Orthorhombic Ga3SbNP3 from first principles

Ga3SbNP3 was modelled from Ga3AlNAs3 (Pmm2; itself made from GaAs by substitution) by replacing As by P, then replacing Al by In, then replacing In by Sb.

Method
Structure relaxed by r2SCAN in the program VASP. Relaxed separately: PBEsol (VASP) and the machine-learned potential MACE-MPA-0.

Computing times, on virtual CPUs of a shared Intel Xeon server
Method | k-points | One run
r2SCAN (VASP) | 9×9×3 | 4.6 min on 1 CPU
PBEsol (VASP) | 9×9×3 | 1.8 min on 1 CPU
TPSS (VASP) | 9×9×3 | 1.7 min on 6 CPUs
HSEsol (VASP) | 5×5×2 | 5.4 min on 16 CPUs
MACE-MPA-0 | n/a | under 1 s on 1 CPU
One run is the wall time to compute the 8-atom cell from scratch, at fixed geometry with those k-points, plus any analysis of its bands, orbitals and charges, which differs between methods.

A machine-learned potential finds that this structure, once disturbed, distorts and gains at least 59 meV per atom. The formation energy's elemental references include orthorhombic P. The density of states is a broadened average over interpolated bands, and can be 20% or more from the value at the Fermi level itself.

Properties
Formation energy (eV/atom): r2SCAN gives −0.099, PBEsol gives −0.059, MACE-MPA-0 gives −0.113
Volume per atom (Å³): r2SCAN gives 19.57, PBEsol gives 19.36, MACE-MPA-0 gives 20.02
Density of states at E_F (states/eV per atom): r2SCAN gives 0.23, PBEsol gives 0.23

It has no band gap in r2SCAN.

Stability
At 0 K, MACE-MPA-0 finds it unstable against strain.

Structure
The crystal is orthorhombic (Pmm2). Its primitive cell in extended XYZ format, in Å:
8
Lattice="0 -3.6711 0 -3.9484 0 0 0 0 -10.7996" pbc="T T T"
N -1.974 0 -1.524
Sb 0 0 -0.504
Ga -1.974 -1.836 -8.038
Ga 0 0 -5.309
Ga -1.974 -1.836 -2.546
P -1.974 0 -6.632
P 0 -1.836 -3.883
P 0 -1.836 -9.363